Relaxed structures: SnTiO3

In SnTiO3, one Sn atom in 8 was replaced by Al, Cu or Sb. All runs used one cell of 40 atoms, in which the atoms and the lattice relaxed.

Al substituting for Sn in SnTiO3 (P4mm), 1 in 8, spin-polarized, relaxed in r2SCAN:
{"group": "I4mm", "cell": {"a": 10.816, "c": 8.99}, "sites": [["Al", "2a", 0, 0, 0.9215], ["O", "8c", 0.1177, 0.1177, 0.9381], ["O", "8c", 0.1234, 0.1234, 0.4278], ["O", "8d", 0, 0.2504, 0.6857], ["O", "8d", 0, 0.2578, 0.1859], ["O", "16e", 0.1267, 0.3728, 0.4332], ["Sn", "2a", 0, 0, 0.2873], ["Sn", "4b", 0, 0.5, 0.2781], ["Sn", "8c", 0.2496, 0.2496, 0.2788], ["Ti", "8d", 0, 0.2481, 0.4956], ["Ti", "8d", 0, 0.2576, 0.9949]]}

Al substituting for Sn in SnTiO3 (P4mm), 1 in 8, spin-polarized, relaxed in PBEsol (doubtful):
{"group": "I4mm", "cell": {"a": 10.814, "c": 8.755}, "sites": [["Al", "2a", 0, 0, 0.1739], ["O", "8c", 0.1181, 0.1181, 0.1871], ["O", "8c", 0.1232, 0.1232, 0.6807], ["O", "8d", 0, 0.2545, 0.942], ["O", "8d", 0, 0.2567, 0.4383], ["O", "16e", 0.1264, 0.3723, 0.6851], ["Sn", "2a", 0, 0, 0.5348], ["Sn", "4b", 0, 0.5, 0.0208], ["Sn", "8c", 0.2486, 0.2486, 0.5228], ["Ti", "8d", 0, 0.2486, 0.7452], ["Ti", "8d", 0, 0.2579, 0.2404]]}

Cu substituting for Sn in SnTiO3 (P4mm), 1 in 8, spin-polarized, relaxed in r2SCAN:
{"group": "I4mm", "cell": {"a": 10.769, "c": 9.127}, "sites": [["Cu", "2a", 0, 0, 0.9059], ["O", "8c", 0.1246, 0.1246, 0.4312], ["O", "8c", 0.1259, 0.1259, 0.9376], ["O", "8d", 0, 0.2499, 0.6826], ["O", "8d", 0, 0.2552, 0.1839], ["O", "16e", 0.125, 0.3746, 0.4326], ["Sn", "2a", 0, 0, 0.2865], ["Sn", "4b", 0, 0.5, 0.2819], ["Sn", "8c", 0.2451, 0.2451, 0.7814], ["Ti", "8d", 0, 0.2478, 0.496], ["Ti", "8d", 0, 0.2552, 0.9974]]}

Cu substituting for Sn in SnTiO3 (P4mm), 1 in 8, spin-polarized, relaxed in PBEsol:
{"group": "I4mm", "cell": {"a": 10.742, "c": 8.967}, "sites": [["Cu", "2a", 0, 0, 0.9145], ["O", "8c", 0.1248, 0.1248, 0.4328], ["O", "8c", 0.1264, 0.1264, 0.9378], ["O", "8d", 0, 0.254, 0.6868], ["O", "8d", 0, 0.2545, 0.1861], ["O", "16e", 0.1248, 0.3743, 0.4335], ["Sn", "2a", 0, 0, 0.283], ["Sn", "4b", 0, 0.5, 0.2753], ["Sn", "8c", 0.2467, 0.2467, 0.7762], ["Ti", "8d", 0, 0.2486, 0.4958], ["Ti", "8d", 0, 0.2552, 0.9946]]}

Sb substituting for Sn in SnTiO3 (P4mm), 1 in 8, spin-polarized, relaxed in r2SCAN:
{"group": "I4mm", "cell": {"a": 10.795, "c": 9.053}, "sites": [["O", "8c", 0.1201, 0.1201, 0.9319], ["O", "8c", 0.1245, 0.1245, 0.4339], ["O", "8d", 0, 0.2463, 0.6895], ["O", "8d", 0, 0.2521, 0.1875], ["O", "16e", 0.1261, 0.3738, 0.9367], ["Sb", "2a", 0, 0, 0.8087], ["Sn", "2a", 0, 0, 0.2859], ["Sn", "4b", 0, 0.5, 0.2866], ["Sn", "8c", 0.2474, 0.2474, 0.2837], ["Ti", "8d", 0, 0.2483, 0.4998], ["Ti", "8d", 0, 0.2539, 0.9978]]}

Sb substituting for Sn in SnTiO3 (P4mm), 1 in 8, spin-polarized, relaxed in PBEsol (doubtful):
{"group": "I4mm", "cell": {"a": 10.763, "c": 8.886}, "sites": [["O", "8c", 0.1204, 0.1204, 0.9327], ["O", "8c", 0.1245, 0.1245, 0.4355], ["O", "8d", 0, 0.2461, 0.6932], ["O", "8d", 0, 0.2518, 0.1911], ["O", "16e", 0.126, 0.3738, 0.4381], ["Sb", "2a", 0, 0, 0.8034], ["Sn", "2a", 0, 0, 0.2806], ["Sn", "4b", 0, 0.5, 0.2818], ["Sn", "8c", 0.2479, 0.2479, 0.2787], ["Ti", "8d", 0, 0.2481, 0.4984], ["Ti", "8d", 0, 0.2538, 0.9964]]}
